Ba8N4BrClI2 (P2/m)

Ba8N4BrClI2 was built from Sr4N2BrI (R-3m) by replacing Sr by Ba, then replacing 50% of the Br by Cl in an ordered pattern.

Structure relaxed by HSE06 in the program VASP. Also run on that structure: GLLB-SC (GPAW). Relaxed separately: r2SCAN (VASP) and the machine-learned potential SevenNet-0.

Computing times, on virtual CPUs of a shared Intel Xeon server
Method | k-points | One run
HSE06 (VASP) | 4×2×1 | not given
r2SCAN (VASP) | 6×4×2 | not given
GLLB-SC (GPAW) | 6×4×2 | 9.2 min on 6 CPUs
TASK (VASP) | 6×4×2 | not given
r2SCAN0 (VASP) | 3×2×1 | not given
SevenNet-0 | n/a | under 1 s on 1 CPU
One run is the wall time to compute the 16-atom cell from scratch, at fixed geometry with those k-points, plus any analysis of its bands, orbitals and charges, which differs between methods. Semilocal runs correct the energies, forces and stresses of HSE06 (VASP) for a coarse k-mesh, and a single run's time leaves them out.

Spin-orbit coupling is left out of the properties listed below, though the crystal holds I. The formation energy's elemental references include the Br2 molecule and the I2 molecule. The HSE06 k-mesh is coarse, which can put its gap about 0.05 eV off.

The crystal is monoclinic (P2/m). Its primitive cell in extended XYZ format, in Å:
16
Lattice="4.1561 0 0 0 -7.1964 -0.0023 0 2.3936 -16.079" pbc="T T T"
N 0 -4.806 -4.188
N 2.078 -1.193 -4.186
N 0 0.003 -11.893
N 2.078 -3.61 -11.896
Cl 2.078 1.197 -8.04
Br 0 -2.401 -8.041
Ba 0 -4.826 -10.435
Ba 2.078 -1.184 -10.466
Ba 0 0.023 -5.646
Ba 2.078 -3.619 -5.615
Ba 2.078 1.205 -13.347
Ba 0 -2.412 -13.336
Ba 2.078 -6.008 -2.734
Ba 0 -2.391 -2.746
I 0 0 0
I 2.078 -3.598 -0.001

Method | Band gap (eV) | Formation energy (eV/atom) | Volume per atom (Å³) | Bulk modulus (GPa)
HSE06 | 1.98 | −1.271 | 30.06 | n/a
r2SCAN | 1.31 | −1.455 | 30.21 | n/a
SevenNet-0 | n/a | −1.253 | 30.95 | 37
GLLB-SC | 2.73 | n/a | n/a | n/a

In HSE06 the gap is direct in this ordered cell; the valence edge is mainly N p; the conduction edge is mainly Ba d.

At 0 K, SevenNet-0 finds no imaginary vibration in a supercell of 32 atoms.